Relaxed structures: MgFe2O4

Biaxial strain was applied to MgFe2O4 in the (100) plane. Positive strain is tensile. The atoms and the rest of the lattice relaxed, so that the only stress is the imposed one.

MgFe2O4 (I41/amd), spin-polarized, relaxed in PBEsol (VASP):
{"group": "I4_1/amd", "origin": 2, "cell": {"a": 5.862, "c": 8.607}, "sites": [["Fe", "8c", 0, 0, 0], ["Mg", "4b", 0, 0.25, 0.375], ["O", "16h", 0, 0.0216, 0.7616]]}

MgFe2O4 (I41/amd), +0.8% biaxial strain in the (100) plane, spin-polarized, relaxed in PBEsol (VASP):
{"group": "Imma", "cell": {"a": 5.82, "b": 5.908, "c": 8.676}, "sites": [["Fe", "4a", 0, 0, 0], ["Fe", "4d", 0.25, 0.25, 0.75], ["Mg", "4e", 0, 0.25, 0.3738], ["O", "8h", 0, 0.0214, 0.7624], ["O", "8i", 0.2289, 0.25, 0.9877]]}

MgFe2O4 (I41/amd), +1.6% biaxial strain in the (100) plane, spin-polarized, relaxed in PBEsol (VASP):
{"group": "Imma", "cell": {"a": 5.777, "b": 5.955, "c": 8.745}, "sites": [["Fe", "4a", 0, 0, 0], ["Fe", "4d", 0.25, 0.25, 0.75], ["Mg", "4e", 0, 0.25, 0.3725], ["O", "8h", 0, 0.0213, 0.7632], ["O", "8i", 0.2293, 0.25, 0.9874]]}

MgFe2O4 (I41/amd), +2.4% biaxial strain in the (100) plane, spin-polarized, relaxed in PBEsol (VASP):
{"group": "Imma", "cell": {"a": 5.737, "b": 6.002, "c": 8.814}, "sites": [["Fe", "4a", 0, 0, 0], ["Fe", "4d", 0.25, 0.25, 0.75], ["Mg", "4e", 0, 0.25, 0.3714], ["O", "8h", 0, 0.0214, 0.764], ["O", "8i", 0.2296, 0.25, 0.9872]]}

MgFe2O4 (I41/amd), +2.4% biaxial strain in the (100) plane, other dimensions held, spin-polarized, relaxed in PBEsol (VASP):
{"group": "Imma", "cell": {"a": 5.863, "b": 6.002, "c": 8.814}, "sites": [["Fe", "4a", 0, 0, 0], ["Fe", "4d", 0.25, 0.25, 0.75], ["Mg", "4e", 0, 0.25, 0.3732], ["O", "8h", 0, 0.0225, 0.7632], ["O", "8i", 0.2281, 0.25, 0.9875]]}
